Computed properties of Au6AgPd (Cmmm)

Au6AgPd was modelled from Au3Ag (I4/mmm) by replacing 50% of the Ag by Li in an ordered pattern, then replacing Li by Pd.

Method
Our DFT code relaxed the cell in r2SCAN, with our DFT code's soft PAW datasets, plane waves to 500 eV, Gaussian smearing of 0.1 eV. A copy was also relaxed with PBEsol (our DFT code) and the machine-learned potential PET-MAD-S 1.6.

Computing times, on virtual CPUs of a shared Intel Xeon server
Method | k-points | One run
r2SCAN (our DFT code) | 8×8×7 | 2.7 min on 2 CPUs
PBEsol (our DFT code) | 8×8×7 | 2.3 min on 1 CPU
MS-B86bl (VASP) | 8×8×7 | not given
HSE06 (our DFT code) | 7×7×6 | 2.4 min on 8 CPUs
HSE12 (our DFT code) | 7×7×6 | 2.5 min on 8 CPUs
PET-MAD-S 1.6 | n/a | under 1 s on 1 CPU
One run is the wall time to compute the 8-atom cell from scratch, at fixed geometry with those k-points, plus any analysis of its bands, orbitals and charges, which differs between methods.

The density of states is a broadened average over interpolated bands, and can be 20% or more from the value at the Fermi level itself.

Structure
data_Au6AgPd
_symmetry_space_group_name_H-M 'Cmmm'
_symmetry_Int_Tables_number 65
_cell_length_a 5.776
_cell_length_b 8.214
_cell_length_c 5.774
_cell_angle_alpha 90
_cell_angle_beta 90
_cell_angle_gamma 90
loop_
_atom_site_label
_atom_site_fract_x
_atom_site_fract_y
_atom_site_fract_z
Pd1 0 0 0
Ag1 0 0.5 0.5
Au1 0 0.5 0
Au2 0 0 0.5
Au3 0.25 0.25 0.2482

Properties
Property | Method and value
Formation energy (eV/atom) | r2SCAN gives −0.078, PBEsol gives −0.064, PET-MAD-S 1.6 gives −0.058
Volume per atom (Å³) | r2SCAN gives 17.12, PBEsol gives 16.59, PET-MAD-S 1.6 gives 17.40
Bulk modulus (GPa) | PBEsol gives 173, PET-MAD-S 1.6 gives 120
Density of states at E_F (states/eV per atom) | r2SCAN gives 0.30, PBEsol gives 0.32
Shear modulus (GPa) | PBEsol gives 34, PET-MAD-S 1.6 gives 27
Debye temperature from elasticity (K) | PBEsol gives 183, PET-MAD-S 1.6 gives 165

It has no band gap in r2SCAN. It has none in HSE06 or HSE12 either.

Stability
At 0 K, r2SCAN finds no imaginary vibration at the zone centre.